Relaxed structures: Sr2Au3Ga4Bi

One point defect at a time was put into Sr2Au3Ga4Bi: Ga vacancy (site 1 of 3); Ga vacancy (site 2 of 3); Au vacancy (8-fold site). The perfect cell has 30 atoms. Its lattice was held, and the atoms relaxed.

Sr2Au3Ga4Bi (P-4m2), relaxed in r2SCAN:
{"group": "P-4m2", "cell": {"a": 4.539, "c": 11.071}, "sites": [["Au", "1a", 0, 0, 0], ["Au", "2g", 0, 0.5, 0.6193], ["Bi", "1b", 0.5, 0.5, 0], ["Ga", "1c", 0.5, 0.5, 0.5], ["Ga", "1d", 0, 0, 0.5], ["Ga", "2g", 0, 0.5, 0.8469], ["Sr", "2g", 0, 0.5, 0.2627]]}

Sr2Au3Ga4Bi (started in P-4m2), relaxed in PBEsol (doubtful: it relaxed to a cell whose proportions differ from the given one's by over 8%):
{"group": "C222", "cell": {"a": 6.354, "b": 6.355, "c": 11.043}, "sites": [["Au", "2a", 0, 0, 0], ["Au", "4k", 0.25, 0.25, 0.38], ["Bi", "2b", 0, 0.5, 0], ["Ga", "2c", 0, 0.5, 0.5], ["Ga", "2d", 0, 0, 0.5], ["Ga", "4k", 0.25, 0.25, 0.1536], ["Sr", "4k", 0.25, 0.25, 0.7373]]}

Sr2Au3Ga4Bi (P-4m2), relaxed in r2SCAN+D4:
{"group": "P-4m2", "cell": {"a": 4.516, "c": 11.046}, "sites": [["Au", "1a", 0, 0, 0], ["Au", "2g", 0, 0.5, 0.6198], ["Bi", "1b", 0.5, 0.5, 0], ["Ga", "1c", 0.5, 0.5, 0.5], ["Ga", "1d", 0, 0, 0.5], ["Ga", "2g", 0, 0.5, 0.8468], ["Sr", "2g", 0, 0.5, 0.2625]]}

A neutral Ga vacancy (site 1 of 3) in Sr2Au3Ga4Bi (P-4m2), 30-atom cell, relaxed in r2SCAN:
{"group": "C222", "cell": {"a": 6.419, "b": 19.258, "c": 11.071}, "sites": [["Au", "2b", 0, 0.5, 0], ["Au", "4g", 0, 0.1661, 0], ["Au", "4k", 0.25, 0.25, 0.3713], ["Au", "8l", 0.2425, 0.4131, 0.6135], ["Bi", "2a", 0, 0, 0], ["Bi", "4g", 0, 0.3393, 0], ["Ga", "2c", 0, 0.5, 0.5], ["Ga", "4h", 0, 0.1685, 0.5], ["Ga", "4h", 0, 0.3251, 0.5], ["Ga", "4k", 0.25, 0.25, 0.1448], ["Ga", "8l", 0.2467, 0.0811, 0.8421], ["Sr", "4k", 0.25, 0.25, 0.7447], ["Sr", "8l", 0.2459, 0.0829, 0.2741]]}

A neutral Ga vacancy (site 1 of 3) in Sr2Au3Ga4Bi (P-4m2), 30-atom cell, relaxed in PBEsol (doubtful: it relaxed to a cell whose proportions differ from the given one's by over 8%):
{"group": "C222", "cell": {"a": 6.354, "b": 19.065, "c": 11.043}, "sites": [["Au", "2b", 0, 0.5, 0], ["Au", "4g", 0, 0.1661, 0], ["Au", "4k", 0.25, 0.25, 0.3719], ["Au", "8l", 0.2454, 0.4142, 0.6138], ["Bi", "2a", 0, 0, 0], ["Bi", "4g", 0, 0.3389, 0], ["Ga", "2c", 0, 0.5, 0.5], ["Ga", "4h", 0, 0.1682, 0.5], ["Ga", "4h", 0, 0.3267, 0.5], ["Ga", "4k", 0.25, 0.25, 0.146], ["Ga", "8l", 0.2455, 0.0816, 0.8417], ["Sr", "4k", 0.25, 0.25, 0.7435], ["Sr", "8l", 0.2471, 0.0828, 0.2731]]}

A neutral Ga vacancy (site 1 of 3) in Sr2Au3Ga4Bi (P-4m2), 30-atom cell, relaxed in r2SCAN+D4:
{"group": "C222", "cell": {"a": 6.386, "b": 19.159, "c": 11.046}, "sites": [["Au", "2b", 0, 0.5, 0], ["Au", "4g", 0, 0.1661, 0], ["Au", "4k", 0.25, 0.25, 0.3711], ["Au", "8l", 0.2442, 0.4136, 0.6137], ["Bi", "2a", 0, 0, 0], ["Bi", "4g", 0, 0.339, 0], ["Ga", "2c", 0, 0.5, 0.5], ["Ga", "4h", 0, 0.1686, 0.5], ["Ga", "4h", 0, 0.3256, 0.5], ["Ga", "4k", 0.25, 0.25, 0.1452], ["Ga", "8l", 0.2468, 0.081, 0.8421], ["Sr", "4k", 0.25, 0.25, 0.7443], ["Sr", "8l", 0.2462, 0.0829, 0.2737]]}

A neutral Ga vacancy (site 2 of 3) in Sr2Au3Ga4Bi (P-4m2), 30-atom cell, relaxed in r2SCAN:
{"group": "C222", "cell": {"a": 6.419, "b": 19.258, "c": 11.071}, "sites": [["Au", "2a", 0, 0, 0], ["Au", "4g", 0, 0.3341, 0], ["Au", "4k", 0.25, 0.25, 0.6274], ["Au", "8l", 0.2428, 0.4136, 0.386], ["Bi", "2b", 0, 0.5, 0], ["Bi", "4g", 0, 0.1629, 0], ["Ga", "2c", 0, 0.5, 0.5], ["Ga", "4h", 0, 0.1677, 0.5], ["Ga", "4h", 0, 0.3258, 0.5], ["Ga", "4k", 0.25, 0.25, 0.8536], ["Ga", "8l", 0.2499, 0.0812, 0.1571], ["Sr", "4k", 0.25, 0.25, 0.2567], ["Sr", "8l", 0.2451, 0.0824, 0.7264]]}

A neutral Ga vacancy (site 2 of 3) in Sr2Au3Ga4Bi (P-4m2), 30-atom cell, relaxed in PBEsol (doubtful: it relaxed to a cell whose proportions differ from the given one's by over 8%):
{"group": "C222", "cell": {"a": 6.354, "b": 19.065, "c": 11.043}, "sites": [["Au", "2a", 0, 0, 0], ["Au", "4g", 0, 0.3342, 0], ["Au", "4k", 0.25, 0.25, 0.6268], ["Au", "8l", 0.2458, 0.4147, 0.3858], ["Bi", "2b", 0, 0.5, 0], ["Bi", "4g", 0, 0.1631, 0], ["Ga", "2c", 0, 0.5, 0.5], ["Ga", "4h", 0, 0.1675, 0.5], ["Ga", "4h", 0, 0.3273, 0.5], ["Ga", "4k", 0.25, 0.25, 0.8524], ["Ga", "8l", 0.2498, 0.0814, 0.1578], ["Sr", "4k", 0.25, 0.25, 0.2579], ["Sr", "8l", 0.2459, 0.0825, 0.7274]]}

A neutral Ga vacancy (site 2 of 3) in Sr2Au3Ga4Bi (P-4m2), 30-atom cell, relaxed in r2SCAN+D4:
{"group": "C222", "cell": {"a": 6.386, "b": 19.159, "c": 11.046}, "sites": [["Au", "2a", 0, 0, 0], ["Au", "4g", 0, 0.3343, 0], ["Au", "4k", 0.25, 0.25, 0.6275], ["Au", "8l", 0.2445, 0.4142, 0.3858], ["Bi", "2b", 0, 0.5, 0], ["Bi", "4g", 0, 0.1631, 0], ["Ga", "2c", 0, 0.5, 0.5], ["Ga", "4h", 0, 0.1676, 0.5], ["Ga", "4h", 0, 0.3263, 0.5], ["Ga", "4k", 0.25, 0.25, 0.8532], ["Ga", "8l", 0.2493, 0.0811, 0.1572], ["Sr", "4k", 0.25, 0.25, 0.2572], ["Sr", "8l", 0.2457, 0.0825, 0.7269]]}

A neutral Au vacancy (8-fold site) in Sr2Au3Ga4Bi (P-4m2), 30-atom cell, relaxed in r2SCAN:
{"group": "C222", "cell": {"a": 6.419, "b": 19.258, "c": 11.071}, "sites": [["Au", "4g", 0, 0.3263, 0], ["Au", "4k", 0.25, 0.25, 0.6215], ["Au", "8l", 0.2494, 0.4171, 0.3798], ["Bi", "2b", 0, 0.5, 0], ["Bi", "4g", 0, 0.1578, 0], ["Ga", "2c", 0, 0.5, 0.5], ["Ga", "2d", 0, 0, 0.5], ["Ga", "4h", 0, 0.1673, 0.5], ["Ga", "4h", 0, 0.3333, 0.5], ["Ga", "4k", 0.25, 0.25, 0.8517], ["Ga", "8l", 0.2066, 0.4061, 0.1552], ["Sr", "4k", 0.25, 0.25, 0.2662], ["Sr", "8l", 0.2388, 0.0834, 0.7328]]}

A neutral Au vacancy (8-fold site) in Sr2Au3Ga4Bi (P-4m2), 30-atom cell, relaxed in PBEsol (doubtful: it relaxed to a cell whose proportions differ from the given one's by over 8%):
{"group": "C222", "cell": {"a": 6.354, "b": 19.065, "c": 11.043}, "sites": [["Au", "4g", 0, 0.3261, 0], ["Au", "4k", 0.25, 0.25, 0.6227], ["Au", "8l", 0.2495, 0.4169, 0.3796], ["Bi", "2b", 0, 0.5, 0], ["Bi", "4g", 0, 0.1578, 0], ["Ga", "2c", 0, 0.5, 0.5], ["Ga", "2d", 0, 0, 0.5], ["Ga", "4h", 0, 0.1676, 0.5], ["Ga", "4h", 0, 0.3329, 0.5], ["Ga", "4k", 0.25, 0.25, 0.8512], ["Ga", "8l", 0.2065, 0.4061, 0.1561], ["Sr", "4k", 0.25, 0.25, 0.266], ["Sr", "8l", 0.2386, 0.0835, 0.7322]]}

A neutral Au vacancy (8-fold site) in Sr2Au3Ga4Bi (P-4m2), 30-atom cell, relaxed in r2SCAN+D4:
{"group": "C222", "cell": {"a": 6.386, "b": 19.159, "c": 11.046}, "sites": [["Au", "4g", 0, 0.3265, 0], ["Au", "4k", 0.25, 0.25, 0.6221], ["Au", "8l", 0.2494, 0.4171, 0.3794], ["Bi", "2b", 0, 0.5, 0], ["Bi", "4g", 0, 0.1577, 0], ["Ga", "2c", 0, 0.5, 0.5], ["Ga", "2d", 0, 0, 0.5], ["Ga", "4h", 0, 0.1674, 0.5], ["Ga", "4h", 0, 0.3333, 0.5], ["Ga", "4k", 0.25, 0.25, 0.8515], ["Ga", "8l", 0.2079, 0.4065, 0.1552], ["Sr", "4k", 0.25, 0.25, 0.266], ["Sr", "8l", 0.2389, 0.0833, 0.7332]]}
